Relaxed structures: MgSc2ZrO

In MgSc2ZrO, every Mg atom was replaced by Cu or Cd. Each began in the structure of MgSc2ZrO, and the atoms and the lattice relaxed within its symmetry.

MgSc2ZrO (P4/mmm), relaxed in LDA (VASP):
{"group": "P4/mmm", "cell": {"a": 4.36, "c": 4.46}, "sites": [["Mg", "1a", 0, 0, 0], ["O", "1d", 0.5, 0.5, 0.5], ["Sc", "2e", 0, 0.5, 0.5], ["Zr", "1c", 0.5, 0.5, 0]]}

MgSc2ZrO (P4/mmm), relaxed in MS2 (GPAW):
{"group": "P4/mmm", "cell": {"a": 4.438, "c": 4.541}, "sites": [["Mg", "1a", 0, 0, 0], ["O", "1d", 0.5, 0.5, 0.5], ["Sc", "2e", 0, 0.5, 0.5], ["Zr", "1c", 0.5, 0.5, 0]]}

MgSc2ZrO (P4/mmm), relaxed in HSE06 (our DFT code):
{"group": "P4/mmm", "cell": {"a": 4.425, "c": 4.56}, "sites": [["Mg", "1a", 0, 0, 0], ["O", "1d", 0.5, 0.5, 0.5], ["Sc", "2e", 0, 0.5, 0.5], ["Zr", "1c", 0.5, 0.5, 0]]}

MgSc2ZrO (P4/mmm), relaxed in HISS (our DFT code):
{"group": "P4/mmm", "cell": {"a": 4.404, "c": 4.606}, "sites": [["Mg", "1a", 0, 0, 0], ["O", "1d", 0.5, 0.5, 0.5], ["Sc", "2e", 0, 0.5, 0.5], ["Zr", "1c", 0.5, 0.5, 0]]}

CuSc2ZrO (P4/mmm), unstable to distortion according to a learned potential, relaxed in PBEsol (our DFT code):
{"group": "P4/mmm", "cell": {"a": 4.261, "c": 4.373}, "sites": [["Cu", "1a", 0, 0, 0], ["O", "1d", 0.5, 0.5, 0.5], ["Sc", "2e", 0, 0.5, 0.5], ["Zr", "1c", 0.5, 0.5, 0]]}

CuSc2ZrO (P4/mmm), unstable to distortion according to a learned potential, relaxed in LDA (VASP):
{"group": "P4/mmm", "cell": {"a": 4.221, "c": 4.339}, "sites": [["Cu", "1a", 0, 0, 0], ["O", "1d", 0.5, 0.5, 0.5], ["Sc", "2e", 0, 0.5, 0.5], ["Zr", "1c", 0.5, 0.5, 0]]}

CuSc2ZrO (P4/mmm), unstable to distortion according to a learned potential, relaxed in mBEEF (VASP):
{"group": "P4/mmm", "cell": {"a": 4.322, "c": 4.396}, "sites": [["Cu", "1a", 0, 0, 0], ["O", "1d", 0.5, 0.5, 0.5], ["Sc", "2e", 0, 0.5, 0.5], ["Zr", "1c", 0.5, 0.5, 0]]}

CuSc2ZrO (P4/mmm), unstable to distortion according to a learned potential, relaxed in MS2 (GPAW):
{"group": "P4/mmm", "cell": {"a": 4.297, "c": 4.395}, "sites": [["Cu", "1a", 0, 0, 0], ["O", "1d", 0.5, 0.5, 0.5], ["Sc", "2e", 0, 0.5, 0.5], ["Zr", "1c", 0.5, 0.5, 0]]}

CuSc2ZrO (P4/mmm), unstable to distortion according to a learned potential, relaxed in HSE06 (our DFT code):
{"group": "P4/mmm", "cell": {"a": 4.312, "c": 4.403}, "sites": [["Cu", "1a", 0, 0, 0], ["O", "1d", 0.5, 0.5, 0.5], ["Sc", "2e", 0, 0.5, 0.5], ["Zr", "1c", 0.5, 0.5, 0]]}

CuSc2ZrO (P4/mmm), unstable to distortion according to a learned potential, relaxed in HISS (our DFT code):
{"group": "P4/mmm", "cell": {"a": 4.307, "c": 4.401}, "sites": [["Cu", "1a", 0, 0, 0], ["O", "1d", 0.5, 0.5, 0.5], ["Sc", "2e", 0, 0.5, 0.5], ["Zr", "1c", 0.5, 0.5, 0]]}

CdSc2ZrO (P4/mmm), relaxed in PBEsol (our DFT code):
{"group": "P4/mmm", "cell": {"a": 4.378, "c": 4.445}, "sites": [["Cd", "1a", 0, 0, 0], ["O", "1d", 0.5, 0.5, 0.5], ["Sc", "2e", 0, 0.5, 0.5], ["Zr", "1c", 0.5, 0.5, 0]]}

CdSc2ZrO (P4/mmm), relaxed in LDA (VASP):
{"group": "P4/mmm", "cell": {"a": 4.335, "c": 4.407}, "sites": [["Cd", "1a", 0, 0, 0], ["O", "1d", 0.5, 0.5, 0.5], ["Sc", "2e", 0, 0.5, 0.5], ["Zr", "1c", 0.5, 0.5, 0]]}

CdSc2ZrO (P4/mmm), relaxed in mBEEF (VASP):
{"group": "P4/mmm", "cell": {"a": 4.438, "c": 4.482}, "sites": [["Cd", "1a", 0, 0, 0], ["O", "1d", 0.5, 0.5, 0.5], ["Sc", "2e", 0, 0.5, 0.5], ["Zr", "1c", 0.5, 0.5, 0]]}

CdSc2ZrO (P4/mmm), relaxed in MS2 (GPAW):
{"group": "P4/mmm", "cell": {"a": 4.408, "c": 4.476}, "sites": [["Cd", "1a", 0, 0, 0], ["O", "1d", 0.5, 0.5, 0.5], ["Sc", "2e", 0, 0.5, 0.5], ["Zr", "1c", 0.5, 0.5, 0]]}

CdSc2ZrO (P4/mmm), relaxed in HSE06 (our DFT code):
{"group": "P4/mmm", "cell": {"a": 4.416, "c": 4.48}, "sites": [["Cd", "1a", 0, 0, 0], ["O", "1d", 0.5, 0.5, 0.5], ["Sc", "2e", 0, 0.5, 0.5], ["Zr", "1c", 0.5, 0.5, 0]]}

CdSc2ZrO (P4/mmm), relaxed in HISS (our DFT code):
{"group": "P4/mmm", "cell": {"a": 4.409, "c": 4.483}, "sites": [["Cd", "1a", 0, 0, 0], ["O", "1d", 0.5, 0.5, 0.5], ["Sc", "2e", 0, 0.5, 0.5], ["Zr", "1c", 0.5, 0.5, 0]]}

CdSc2ZrO (P4/mmm), held on the lattice of MgSc2ZrO, relaxed in r2SCAN (our DFT code):
{"group": "P4/mmm", "cell": {"a": 4.436, "c": 4.559}, "sites": [["Cd", "1a", 0, 0, 0], ["O", "1d", 0.5, 0.5, 0.5], ["Sc", "2e", 0, 0.5, 0.5], ["Zr", "1c", 0.5, 0.5, 0]]}

CdSc2ZrO (P4/mmm), held on the lattice of MgSc2ZrO, relaxed in PBEsol (our DFT code):
{"group": "P4/mmm", "cell": {"a": 4.405, "c": 4.501}, "sites": [["Cd", "1a", 0, 0, 0], ["O", "1d", 0.5, 0.5, 0.5], ["Sc", "2e", 0, 0.5, 0.5], ["Zr", "1c", 0.5, 0.5, 0]]}

CdSc2ZrO (P4/mmm), held on the lattice of MgSc2ZrO, relaxed in LDA (VASP):
{"group": "P4/mmm", "cell": {"a": 4.36, "c": 4.461}, "sites": [["Cd", "1a", 0, 0, 0], ["O", "1d", 0.5, 0.5, 0.5], ["Sc", "2e", 0, 0.5, 0.5], ["Zr", "1c", 0.5, 0.5, 0]]}

CdSc2ZrO (P4/mmm), held on the lattice of MgSc2ZrO, relaxed in mBEEF (VASP):
{"group": "P4/mmm", "cell": {"a": 4.458, "c": 4.54}, "sites": [["Cd", "1a", 0, 0, 0], ["O", "1d", 0.5, 0.5, 0.5], ["Sc", "2e", 0, 0.5, 0.5], ["Zr", "1c", 0.5, 0.5, 0]]}

CdSc2ZrO (P4/mmm), held on the lattice of MgSc2ZrO, relaxed in MS2 (GPAW):
{"group": "P4/mmm", "cell": {"a": 4.438, "c": 4.541}, "sites": [["Cd", "1a", 0, 0, 0], ["O", "1d", 0.5, 0.5, 0.5], ["Sc", "2e", 0, 0.5, 0.5], ["Zr", "1c", 0.5, 0.5, 0]]}

CdSc2ZrO (P4/mmm), held on the lattice of MgSc2ZrO, relaxed in HSE06 (our DFT code):
{"group": "P4/mmm", "cell": {"a": 4.425, "c": 4.56}, "sites": [["Cd", "1a", 0, 0, 0], ["O", "1d", 0.5, 0.5, 0.5], ["Sc", "2e", 0, 0.5, 0.5], ["Zr", "1c", 0.5, 0.5, 0]]}

CdSc2ZrO (P4/mmm), held on the lattice of MgSc2ZrO, relaxed in HISS (our DFT code):
{"group": "P4/mmm", "cell": {"a": 4.404, "c": 4.606}, "sites": [["Cd", "1a", 0, 0, 0], ["O", "1d", 0.5, 0.5, 0.5], ["Sc", "2e", 0, 0.5, 0.5], ["Zr", "1c", 0.5, 0.5, 0]]}
